Relaxed structures: TiCo6Ge6

Films of TiCo6Ge6 with (10-11) faces were cut to different thicknesses. Each has the bulk's composition, and bare surfaces. The in-plane lattice was held at the bulk's, and all atoms relaxed.

The (10-11) surface of TiCo6Ge6 (P6/mmm), 3.8 Å film, relaxed in PBE:
13
Lattice="5.0325 0 0 -2.5162 8.8483 0 0 0 15.5295" pbc="T T F"
Ge 2.516 3.785 5.732
Co 0 3.218 6.242
Ge 0 1.045 6.728
Ge 0 6.574 7.257
Co -1.32 4.68 7.589
Co 1.32 4.68 7.589
Ti 2.516 2.147 7.765
Co -1.197 8.462 7.94
Co 1.197 8.462 7.94
Ge 2.516 6.568 8.273
Ge 0 3.249 8.801
Co 0 1.076 9.287
Ge 2.516 0.509 9.797

The (10-11) surface of TiCo6Ge6 (P6/mmm), 7.6 Å film, relaxed in PBE:
26
Lattice="5.0325 0 0 -2.5162 8.8483 0 0 0 19.3224" pbc="T T F"
Ge 0 1.373 6.47
Ge 2.516 4.318 6.574
Co 0 3.722 6.81
Ge 0 6.185 6.848
Co -1.142 8.41 7.042
Co 1.142 8.41 7.042
Ti 2.516 2.044 7.803
Ge 2.516 6.864 8.149
Co -1.243 4.86 8.699
Co 1.243 4.86 8.699
Co 0 0.413 8.864
Ge 0 2.818 8.99
Ge 0 8.777 9.188
Ge 0 6.513 10.135
Ge 2.516 3.623 10.332
Co 2.516 6.028 10.458
Co 1.273 1.582 10.623
Co 3.759 1.582 10.623
Ge 2.516 8.426 11.174
Ti 0 4.397 11.519
Co -1.142 6.88 12.281
Co 1.142 6.88 12.281
Ge 2.516 0.256 12.475
Co 2.516 2.72 12.512
Ge 0 2.123 12.748
Ge 2.516 5.068 12.853

The (10-11) surface of TiCo6Ge6 (P6/mmm), 11.4 Å film, relaxed in PBE:
39
Lattice="5.0325 0 0 -2.5162 8.8483 0 0 0 23.1154" pbc="T T F"
Ge 0 1.393 6.421
Ge 2.516 4.338 6.601
Co 0 3.74 6.825
Ge 0 6.195 6.888
Co -1.142 8.409 7.021
Co 1.142 8.409 7.021
Ti 2.516 2.043 7.801
Ge 2.516 6.883 8.182
Co -1.245 4.888 8.724
Co 1.245 4.888 8.724
Co 0 0.505 8.76
Ge 0 2.859 8.996
Ge 0 8.754 9.152
Ge 2.516 3.599 10.327
Ge 0 6.512 10.267
Co 2.516 6.006 10.55
Co 1.26 1.577 10.611
Co 3.772 1.577 10.611
Ge 2.516 8.355 10.913
Ti 0 4.294 11.558
Ge 2.516 0.233 12.202
Co -1.26 7.011 12.504
Co 1.26 7.011 12.504
Co 2.516 2.583 12.566
Ge 0 2.077 12.848
Ge 2.516 4.989 12.788
Ge 2.516 8.683 13.963
Ge 0 5.73 14.119
Co 1.245 3.7 14.391
Co 3.787 3.7 14.391
Co 0 8.083 14.356
Ge 2.516 1.705 14.933
Ti 2.516 6.545 15.315
Co 1.142 0.179 16.094
Co 3.89 0.179 16.094
Ge 0 2.393 16.227
Co 0 4.848 16.29
Ge 2.516 4.251 16.514
Ge 0 7.195 16.694
